Computed properties of Mg2VSb3 (Cmcm)

This crystal was built from Mg2PN3 (Cmc21) by replacing N by Sb, then replacing P by V.

r2SCAN: meta-GGA DFT (VASP), gave the structure
PBEsol: plane-wave DFT (VASP), relaxed for itself
SevenNet-l3i5: machine-learned potential, relaxed for itself

Computing times, on virtual CPUs of a shared Intel Xeon server
Method | k-points | One run
r2SCAN (VASP) | 5×5×4 | not given
PBEsol (VASP) | 5×5×4 | not given
SCAN (VASP) | 5×5×4 | not given
HSE06 (VASP) | 3×3×3 | not given
SevenNet-l3i5 | n/a | under 1 s on 1 CPU
PBEsol+DMFT (w2dynamics) | 6×6×6 | 13 min on 8 CPUs
One run is the wall time to compute the 12-atom cell from scratch, at fixed geometry with those k-points, plus any analysis of its bands, orbitals and charges, which differs between methods. DMFT's k-points and times are for primitive cells, which can have fewer atoms, and one run covers its bands and all the iterations of its loop.

An atom moved by 1.7 Å as the cell relaxed, so its bonds may not be those that it was built with. The cell's proportions changed by 43% as it relaxed. The density of states is a broadened average over interpolated bands, and can be 20% or more from the value at the Fermi level itself. A review of the runs doubts the volume per atom, formation energy and density of states from r2SCAN (VASP) and HSE06 (VASP), as a missing or small moment may come from starting with too little spin, or none.

Property | Method and value
Formation energy (eV/atom) | r2SCAN gives 0.003, PBEsol gives 0.062, SevenNet-l3i5 gives 0.051
Volume per atom (Å³) | r2SCAN gives 26.93, PBEsol gives 26.09, SevenNet-l3i5 gives 28.04
Density of states within 0.4 eV of E_F (states/eV per atom) | r2SCAN gives 0.50, PBEsol gives 0.60

It has no band gap in r2SCAN, and the states at the Fermi level are mainly V d. Dynamical mean-field theory (PBEsol+DMFT in w2dynamics; U = 4.9 eV and J = 0.64 eV on V d; a static U of 2 eV on Sb p) describes the paramagnet at 600 K. Such results depend on U and J, and some true Mott insulators stay metals. The paramagnet is a Fermi liquid. It has a mass enhancement of 1.4 and no large unscreened d moment.

At 0 K, SevenNet-l3i5 finds it unstable, with imaginary vibration at the zone centre (down to 50i cm⁻¹).

The crystal is orthorhombic (Cmcm). Its primitive cell in extended XYZ format, in Å:
12
Lattice="6.2691 -4.4111 0 6.2691 4.4111 0 0 0 5.8434" pbc="T T T"
Sb 6.269 0 1.418
Sb 6.269 0 4.34
Sb 2.088 0.88 2.879
Sb 10.45 -0.88 5.801
Sb 10.45 0.88 2.879
Sb 2.088 -0.88 5.801
Mg 7.969 -2.365 5.801
Mg 4.569 2.365 2.879
Mg 4.569 -2.365 5.801
Mg 7.969 2.365 2.879
V 6.269 -2.076 2.879
V 6.269 2.076 5.801